Relaxed structures: Ag2PdP2O7

In Ag2PdP2O7, one O atom in 14 (site 2 of 4) was replaced by N or F. All runs used one cell of 24 atoms, in which the atoms and the lattice relaxed.

Ag2PdP2O7 (C2/c), relaxed in PBE (Quantum ESPRESSO):
{"group": "C2/c", "cell": {"a": 16.526, "b": 5.686, "c": 8.633, "beta": 120.87}, "sites": [["Ag", "8f", 0.2446, 0.2095, 0.2931], ["O", "4e", 0, 0.4714, 0.75], ["O", "8f", 0.1062, 0.1921, 0.0063], ["O", "8f", 0.1068, 0.1897, 0.7047], ["O", "8f", 0.1783, 0.4739, 0.4249], ["P", "8f", 0.1019, 0.34, 0.8503], ["Pd", "4a", 0, 0, 0]]}

N substituting for O (site 2 of 4) in Ag2PdP2O7 (C2/c), 1 in 14, spin-polarized, relaxed in PBE (Quantum ESPRESSO) (doubtful):
{"group": "C2", "cell": {"a": 16.539, "b": 5.632, "c": 8.444, "beta": 119.67}, "sites": [["Ag", "4c", 0.2336, 0.1479, 0.5281], ["Ag", "4c", 0.2444, 0.8008, 0.0435], ["N", "2a", 0, 0.5071, 0], ["O", "2b", 0, 0.5219, 0.5], ["O", "4c", 0.1018, 0.2043, 0.2557], ["O", "4c", 0.1032, 0.8114, 0.4475], ["O", "4c", 0.1061, 0.8026, 0.7588], ["O", "4c", 0.1062, 0.202, 0.9513], ["O", "4c", 0.1767, 0.4704, 0.6665], ["O", "4c", 0.1831, 0.5252, 0.1811], ["P", "4c", 0.0977, 0.3623, 0.0962], ["P", "4c", 0.1005, 0.6559, 0.5969], ["Pd", "4c", 0.0024, 0.0026, 0.7561]]}

F substituting for O (site 2 of 4) in Ag2PdP2O7 (C2/c), 1 in 14, spin-polarized, relaxed in PBE (Quantum ESPRESSO):
{"group": "C2", "cell": {"a": 16.747, "b": 5.744, "c": 8.854, "beta": 121.9}, "sites": [["Ag", "4c", 0.2405, 0.7965, 0.0411], ["Ag", "4c", 0.2411, 0.7929, 0.4404], ["F", "2a", 0, 0.4655, 0], ["O", "2b", 0, 0.5273, 0.5], ["O", "4c", 0.1095, 0.1876, 0.9615], ["O", "4c", 0.1096, 0.7969, 0.7562], ["O", "4c", 0.1097, 0.1877, 0.2574], ["O", "4c", 0.1098, 0.7964, 0.4629], ["O", "4c", 0.1762, 0.4548, 0.6764], ["O", "4c", 0.1798, 0.5301, 0.1795], ["P", "4c", 0.1033, 0.6498, 0.6033], ["P", "4c", 0.1164, 0.3216, 0.1162], ["Pd", "4c", 0.0002, 0.9893, 0.2519]]}
